Relaxed structures: MgCu2GeTe4

The amount of As in MgCu2GeTe4 was varied, by putting it in place of one Te atom in cells of 40, 16 and 8 atoms. In each cell the atoms and the lattice relaxed.

As substituting for Te in MgCu2GeTe4 (I-42m), 5% As, relaxed in r2SCAN (our DFT code):
40
Lattice="-3.0839 -9.2014 -5.9601 -9.2248 3.0599 -5.9628 9.2123 -3.0636 -5.9454" pbc="T T T"
Cu -3.107 -6.148 -14.883
Cu -0.134 -9.294 -14.742
Te -4.542 -7.769 -13.511
Te 1.572 -7.761 -13.535
Te -1.634 -4.526 -13.531
Ge 3.062 -9.202 -11.907
Mg -6.152 -6.165 -11.9
Mg -0.019 -6.132 -11.892
Ge -3.091 -3.045 -11.906
Mg 0.003 -0.01 -11.873
Te 1.578 -10.687 -10.323
Te -1.636 -7.781 -10.341
Te 4.524 -7.73 -10.286
Te -4.55 -4.529 -10.288
Te 1.571 -4.496 -10.256
Te -10.68 -4.557 -10.245
Te -1.605 -1.625 -10.246
Cu -0.004 -9.2 -8.955
Cu -3.066 -6.151 -8.957
Cu 3.057 -6.114 -8.927
Cu -6.179 -3.067 -8.94
Cu -3.082 0.005 -8.935
Cu 0.063 -2.95 -8.788
Te -4.675 -7.608 -7.58
Te 1.464 -7.609 -7.57
Te -1.452 -4.683 -7.594
Te 4.665 -4.64 -7.573
Te -4.702 -1.466 -7.579
As 1.436 -1.459 -7.61
Te -7.617 1.454 -7.588
Mg 2.945 -2.932 -6.093
Ge 0.121 -0.132 -6.095
Mg -3.056 -3.065 -5.963
Ge -0.006 -6.146 -5.941
Ge -6.16 -0.002 -5.944
Te 1.476 -4.647 -4.369
Te -1.437 -1.443 -4.382
Te -4.724 1.473 -4.306
Cu -0.011 -3.068 -2.996
Cu -3.063 0.007 -3.009

As substituting for Te in MgCu2GeTe4 (I-42m), 5% As, relaxed in PBEsol (our DFT code):
40
Lattice="-3.0667 -9.1468 -5.9019 -9.1746 3.0424 -5.905 9.161 -3.0462 -5.8859" pbc="T T T"
Mg -3.062 -9.156 -17.652
Cu -3.091 -6.113 -14.735
Cu -0.116 -9.233 -14.596
Te -4.523 -7.718 -13.394
Te 1.565 -7.711 -13.422
Te -1.625 -4.501 -13.422
Ge 3.048 -9.149 -11.788
Mg -6.124 -6.124 -11.779
Mg -0.02 -6.095 -11.776
Ge -3.073 -3.024 -11.79
Te 1.566 -10.632 -10.203
Te -1.628 -7.737 -10.219
Te 4.501 -7.683 -10.158
Te -4.526 -4.503 -10.164
Te -10.618 -4.533 -10.115
Te 1.559 -4.473 -10.132
Te -1.593 -1.616 -10.119
Cu -0.002 -9.148 -8.868
Cu -3.052 -6.117 -8.871
Cu -6.145 -3.047 -8.855
Cu 3.039 -6.078 -8.838
Cu -3.065 0.006 -8.846
Cu 0.055 -2.952 -8.708
As 1.421 -1.447 -7.574
Te -4.646 -7.568 -7.528
Te 1.455 -7.566 -7.518
Te -1.451 -4.656 -7.542
Te 4.635 -4.609 -7.519
Te -4.674 -1.459 -7.528
Te -7.578 1.448 -7.537
Mg 2.924 -2.908 -6.043
Ge 0.117 -0.131 -6.034
Ge -0.008 -6.109 -5.881
Mg -3.04 -3.047 -5.903
Ge -6.127 -0.001 -5.887
Te 1.475 -4.614 -4.308
Te -1.43 -1.434 -4.316
Te -4.698 1.467 -4.238
Cu -0.009 -3.052 -2.967
Cu -3.047 0.006 -2.979

As substituting for Te in MgCu2GeTe4 (I-42m), 5% As, relaxed in HSE06 (VASP):
40
Lattice="-3.0893 -9.2162 -5.9679 -9.2388 3.0546 -5.956 9.2271 -3.0721 -5.9469" pbc="T T T"
Cu -3.108 -6.17 -14.887
Cu -0.119 -9.322 -14.737
Te -4.545 -7.795 -13.501
Te 1.588 -7.787 -13.522
Te -1.645 -4.536 -13.509
Ge 3.07 -9.223 -11.913
Mg -6.16 -6.188 -11.902
Mg -0.018 -6.156 -11.894
Ge -3.095 -3.07 -11.905
Mg 0.007 -0.028 -11.86
Te 1.586 -10.695 -10.355
Te -1.652 -7.808 -10.366
Te 4.521 -7.757 -10.315
Te -10.683 -4.57 -10.262
Te -4.552 -4.539 -10.308
Te 1.578 -4.508 -10.279
Te -1.627 -1.653 -10.268
Cu -0.003 -9.212 -8.96
Cu -3.07 -6.17 -8.958
Cu 3.066 -6.13 -8.929
Cu -6.184 -3.073 -8.944
Cu -3.086 -0.001 -8.933
Cu 0.054 -2.973 -8.788
Te -4.691 -7.617 -7.557
Te -1.453 -4.709 -7.571
Te 4.683 -4.663 -7.552
Te -4.72 -1.461 -7.553
As 1.419 -1.46 -7.597
Te -7.621 1.439 -7.559
Te 1.457 -7.612 -7.55
Mg 2.956 -2.933 -6.106
Ge 0.116 -0.131 -6.09
Mg -3.058 -3.068 -5.961
Ge -0.003 -6.158 -5.943
Ge -6.172 -0.01 -5.939
Te 1.468 -4.66 -4.4
Te -1.429 -1.441 -4.4
Te -4.74 1.457 -4.325
Cu -0.008 -3.074 -2.996
Cu -3.062 0 -3.006

As substituting for Te in MgCu2GeTe4 (I-42m), 12.5% As, relaxed in r2SCAN (our DFT code):
16
Lattice="3.063 3.0635 5.905 -3.0635 -3.063 5.905 6.0869 -6.0869 -0.0005" pbc="T T T"
Ge 3.045 -3.045 0.023
Mg 0.021 -0.021 0.044
Cu 0.068 -2.939 3.075
Cu 2.939 -0.068 3.075
Te 4.645 -4.645 4.312
As 1.443 -1.443 4.255
Mg 2.94 -2.94 5.779
Ge 0.129 -0.129 5.787
Te 1.429 -4.6 7.513
Te -1.424 -1.457 7.51
Te 4.6 -1.429 7.513
Te 1.457 1.424 7.51
Cu 3.022 -6.096 8.845
Cu 6.096 -3.022 8.845
Te 4.505 -4.505 10.21
Te 1.602 -1.602 10.18

As substituting for Te in MgCu2GeTe4 (I-42m), 12.5% As, relaxed in PBEsol (our DFT code):
16
Lattice="3.0466 3.0477 5.8457 -3.0477 -3.0466 5.8457 6.0544 -6.0544 -0.0012" pbc="T T T"
Ge 3.032 -3.032 0.029
Mg 0.026 -0.026 0.053
Cu 3.015 -6.053 2.915
Cu 6.053 -3.015 2.915
Cu 0.059 -2.94 3.039
Cu 2.94 -0.059 3.039
As 1.428 -1.428 4.17
Te 4.615 -4.615 4.251
Mg 2.914 -2.914 5.708
Ge 0.127 -0.127 5.729
Te 1.429 -4.568 7.458
Te -1.415 -1.446 7.459
Te 4.568 -1.429 7.458
Te 1.446 1.415 7.459
Te 4.487 -4.487 10.091
Te 1.594 -1.594 10.058

As substituting for Te in MgCu2GeTe4 (I-42m), 12.5% As, relaxed in HSE06 (VASP):
16
Lattice="3.0725 3.0624 5.9056 -3.0624 -3.0725 5.9056 6.1061 -6.1061 0.0104" pbc="T T T"
Ge 3.054 -3.054 0.026
Mg 0.016 -0.016 0.042
Cu 3.054 -6.103 2.942
Cu 6.103 -3.054 2.942
Cu 0.07 -2.952 3.07
Cu 2.952 -0.07 3.07
Te 4.671 -4.671 4.347
As 1.447 -1.447 4.285
Mg 2.951 -2.951 5.79
Ge 0.125 -0.125 5.79
Te 1.435 -4.63 7.504
Te -1.409 -1.463 7.493
Te 4.63 -1.435 7.504
Te 1.463 1.409 7.493
Te 4.519 -4.519 10.236
Te 1.626 -1.626 10.206

As substituting for Te in MgCu2GeTe4 (I-42m), 25% As, relaxed in r2SCAN (our DFT code):
8
Lattice="-6.0165 0.0589 -0.0025 -0.0589 6.0165 -0.0025 -2.9815 -2.9762 -5.8978" pbc="T T T"
Te -7.45 -1.353 -4.286
Te -4.604 1.492 -4.286
Cu -2.941 0.137 -2.875
Cu -6.154 2.999 -2.878
As -1.582 1.582 -1.61
Te -4.476 4.476 -1.583
Mg -0.089 0.089 -0.094
Ge -2.912 2.912 -0.098

As substituting for Te in MgCu2GeTe4 (I-42m), 25% As, relaxed in PBEsol (our DFT code):
8
Lattice="-6.0114 0.0281 0.0102 -0.0281 6.0114 0.0102 -2.982 -3.0013 -5.7869" pbc="T T T"
Te -7.445 -1.394 -4.167
Te -4.589 1.462 -4.167
Cu -2.94 0.101 -2.808
Cu -6.112 2.968 -2.798
As -1.573 1.573 -1.621
Te -4.45 4.45 -1.554
Mg -0.087 0.087 -0.091
Ge -2.888 2.888 -0.083

As substituting for Te in MgCu2GeTe4 (I-42m), 25% As, relaxed in HSE06 (VASP):
8
Lattice="-6.0341 0.0554 0.0009 -0.0554 6.0341 0.0009 -2.9888 -2.99 -5.8814" pbc="T T T"
Te -7.464 -1.359 -4.289
Te -4.62 1.486 -4.289
Cu -2.951 0.129 -2.863
Cu -6.163 3.006 -2.862
As -1.593 1.593 -1.59
Te -4.477 4.477 -1.561
Mg -0.088 0.088 -0.095
Ge -2.923 2.923 -0.089
